Relaxed structures: ZrPI

One point defect at a time was put into a sheet of ZrPI: Zr vacancy; Zr-on-I antisite. The perfect cell has 36 atoms. Its lattice was held, and the atoms relaxed.

A neutral Zr vacancy in a sheet of ZrPI, 36-atom cell, relaxed in PBEsol:
35
Lattice="0 13.2959 0 -11.5146 -6.6479 0 0 0 16.2937" pbc="T T F"
I -7.632 -4.365 6.503
I -9.595 -1.132 6.528
I -5.715 -1.034 6.499
I -3.871 2.278 6.524
I -0.044 2.283 6.502
I -1.961 5.614 6.498
I -3.806 8.926 6.524
I -1.904 -1.054 6.554
I -11.502 2.23 6.552
I -7.689 2.23 6.552
I -9.595 5.55 6.562
I -5.772 5.594 6.554
Zr -7.51 -2.153 8.421
Zr -0.167 4.495 8.421
Zr -3.797 -2.15 8.586
Zr -9.595 1.056 8.581
Zr -5.731 1.17 8.589
Zr -1.884 1.225 8.554
Zr -11.446 4.485 8.575
Zr -7.745 4.485 8.575
Zr -3.879 4.498 8.586
Zr -1.945 7.818 8.588
Zr -5.792 7.873 8.554
P -11.323 -6.469 9.645
P -7.867 6.827 9.646
P -7.634 -0.04 9.742
P -0.043 6.608 9.742
P -5.769 -3.234 9.783
P -3.791 0.073 9.761
P -9.595 3.282 9.773
P -5.802 3.387 9.778
P -1.907 3.414 9.783
P -3.885 6.721 9.761
P -1.874 10.035 9.778
P -9.595 -5.215 9.854

A neutral Zr-on-I antisite in a sheet of ZrPI, 36-atom cell, spin-polarized, relaxed in PBEsol:
36
Lattice="0 13.2959 0 -11.5146 -6.6479 0 0 0 16.2937" pbc="T T F"
I -7.455 8.93 6.124
I -9.803 -1.361 6.305
I -5.737 -0.999 6.335
I -7.76 2.275 6.436
I -3.814 8.874 6.415
I -3.745 2.24 6.539
I -5.819 5.508 6.492
I -1.953 5.488 6.519
I -0.025 8.917 6.47
I -1.866 -0.987 6.567
I -9.765 6.011 6.822
Zr -10.186 -4.284 6.992
Zr -7.643 -2.143 8.291
Zr -3.898 -2.177 8.462
Zr -5.767 1.116 8.482
Zr -9.661 1.155 8.504
Zr -5.792 7.739 8.496
Zr -1.981 7.794 8.527
Zr -7.662 4.425 8.617
Zr -3.873 4.421 8.594
Zr -1.896 1.118 8.739
Zr -0.185 4.52 8.659
Zr -0.15 11.049 8.689
P -9.598 -3.467 9.339
Zr -9.752 7.344 9.41
P -5.861 -3.282 9.59
P -7.719 -0.034 9.599
P -3.921 -0.013 9.726
P -3.891 6.675 9.719
P -9.634 3.304 9.754
P -5.775 3.289 9.774
P -0.063 6.756 9.761
P -2.097 9.965 9.785
P -2.023 3.373 9.888
P -7.429 6.52 9.935
P -0.405 13.014 10.18
